Relaxed structures: Al4GeSiS10

Biaxial strain was applied to Al4GeSiS10 in the (001) plane. Positive strain is tensile. Indices refer to the conventional cell of the ordered crystal (Pmn21). The atoms and the rest of the lattice relaxed, so that the only stress is the imposed one.

Al4GeSiS10 (Pmn21), -0.8% biaxial strain in the (001) plane, relaxed in PBE (GPAW):
{"group": "Pmn2_1", "cell": {"a": 7.122, "b": 9.887, "c": 9.85}, "sites": [["Al", "2a", 0, 0.3922, 0.1402], ["Al", "2a", 0, 0.891, 0.3623], ["Al", "4b", 0.2495, 0.2507, 0.5005], ["Ge", "2a", 0, 0.1008, 0.8469], ["S", "2a", 0, 0.1495, 0.6197], ["S", "2a", 0, 0.3066, 0.9287], ["S", "2a", 0, 0.3162, 0.3569], ["S", "2a", 0, 0.6495, 0.8763], ["S", "2a", 0, 0.7957, 0.5715], ["S", "2a", 0, 0.8124, 0.1442], ["S", "4b", 0.2392, 0.4689, 0.6437], ["S", "4b", 0.2495, 0.9621, 0.8536], ["Si", "2a", 0, 0.6016, 0.6581]]}

Al4GeSiS10 (Pmn21), +0.8% biaxial strain in the (001) plane, relaxed in PBE (GPAW):
{"group": "Pmn2_1", "cell": {"a": 7.237, "b": 10.047, "c": 9.743}, "sites": [["Al", "2a", 0, 0.3947, 0.1388], ["Al", "2a", 0, 0.8934, 0.3636], ["Al", "4b", 0.2495, 0.2507, 0.5005], ["Ge", "2a", 0, 0.1011, 0.8487], ["S", "2a", 0, 0.1513, 0.6193], ["S", "2a", 0, 0.3056, 0.9272], ["S", "2a", 0, 0.3097, 0.354], ["S", "2a", 0, 0.6505, 0.8771], ["S", "2a", 0, 0.7951, 0.5728], ["S", "2a", 0, 0.8061, 0.1471], ["S", "4b", 0.2372, 0.472, 0.6405], ["S", "4b", 0.2478, 0.965, 0.8564], ["Si", "2a", 0, 0.6021, 0.6565]]}

Al4GeSiS10 (Pmn21), +1.6% biaxial strain in the (001) plane, relaxed in PBE (GPAW):
{"group": "Pmn2_1", "cell": {"a": 7.294, "b": 10.127, "c": 9.69}, "sites": [["Al", "2a", 0, 0.3956, 0.1382], ["Al", "2a", 0, 0.8943, 0.3642], ["Al", "4b", 0.2496, 0.2507, 0.5005], ["Ge", "2a", 0, 0.1011, 0.8496], ["S", "2a", 0, 0.1521, 0.6191], ["S", "2a", 0, 0.305, 0.9264], ["S", "2a", 0, 0.307, 0.3528], ["S", "2a", 0, 0.6508, 0.8775], ["S", "2a", 0, 0.7946, 0.5735], ["S", "2a", 0, 0.8036, 0.1483], ["S", "4b", 0.2364, 0.4735, 0.6388], ["S", "4b", 0.247, 0.9664, 0.858], ["Si", "2a", 0, 0.6023, 0.6558]]}

Al4GeSiS10 (Pmn21), +1.6% biaxial strain in the (001) plane, other dimensions held, relaxed in PBE (GPAW):
{"group": "Pmn2_1", "cell": {"a": 7.294, "b": 10.127, "c": 9.796}, "sites": [["Al", "2a", 0, 0.3933, 0.1395], ["Al", "2a", 0, 0.892, 0.3631], ["Al", "4b", 0.2497, 0.2505, 0.5002], ["Ge", "2a", 0, 0.1022, 0.8485], ["S", "2a", 0, 0.1536, 0.6197], ["S", "2a", 0, 0.3049, 0.9282], ["S", "2a", 0, 0.3077, 0.3542], ["S", "2a", 0, 0.6527, 0.8766], ["S", "2a", 0, 0.7949, 0.5721], ["S", "2a", 0, 0.8039, 0.1471], ["S", "4b", 0.2368, 0.475, 0.6389], ["S", "4b", 0.2475, 0.9678, 0.8582], ["Si", "2a", 0, 0.6035, 0.6564]]}
